Crystal record: CaPb4Te4Se (I4/m)

CaPb4Te4Se was modelled from CaPb4S5 (I4/m) by replacing S by Te, then replacing 20% of the Te by Se in an ordered pattern.

The geometry is from HSE06 (VASP, 450 eV cutoff) under symmetry constraints. Values from r2SCAN (VASP), the machine-learned potential PET-OMat-S and PBEsol (VASP) follow a separate relaxation.

Computing times, on virtual CPUs of a shared Intel Xeon server
Method | k-points | One run
HSE06 (VASP) | 3×3×3 | 7.5 min on 16 CPUs
PBEsol (VASP) | 5×5×5 | 4.2 min on 1 CPU
r2SCAN (VASP) | 5×5×5 | 5.2 min on 2 CPUs
PET-OMat-S | n/a | under 1 s on 1 CPU
One run is the wall time to compute the 10-atom cell from scratch, at fixed geometry with those k-points, plus any analysis of its bands, orbitals and charges, which differs between methods. Semilocal runs correct the energies, forces and stresses of HSE06 (VASP) for a coarse k-mesh, and a single run's time leaves them out.

Spin-orbit coupling is left out of the properties listed below, though the crystal holds Pb and Te. The HSE06 k-mesh is coarse, which can put its gap about 0.05 eV off.

The crystal is tetragonal, I4/m (No. 87), with a = 10.150 Å, c = 6.443 Å. Its sites are Se 2b (0, 0, 1/2); Te 8h (0.2971, 0.0945, 0); Ca 2a (0, 0, 0); Pb 8h (0.2113, 0.4028, 0). Ca has 2 Se at 3.22 and 4 Te at 3.16 Å.

Property | Method and value
Band gap (eV) | HSE06 gives 1.58, r2SCAN gives 1.47, PBEsol gives 1.06
Formation energy (eV/atom) | HSE06 gives −0.766, r2SCAN gives −0.820, PET-OMat-S gives −0.687, PBEsol gives −0.655
Volume per atom (Å³) | HSE06 gives 33.19, r2SCAN gives 33.46, PET-OMat-S gives 33.88, PBEsol gives 32.12
Bulk modulus (GPa) | PET-OMat-S gives 38
Harmonic-mean hole mass (m_e) | r2SCAN gives 0.21, PBEsol gives 0.18

In HSE06 the gap is indirect. The tight-binding model GFN1-xTB disagrees on the volume per atom, giving 28.52 Å³.

At 0 K, PET-OMat-S finds no imaginary vibration in a supercell of 80 atoms. Its HSE06 energy of mixing from CaPb4Te5 and CaPb4Se5 in the I4/m structure is +10 meV/atom.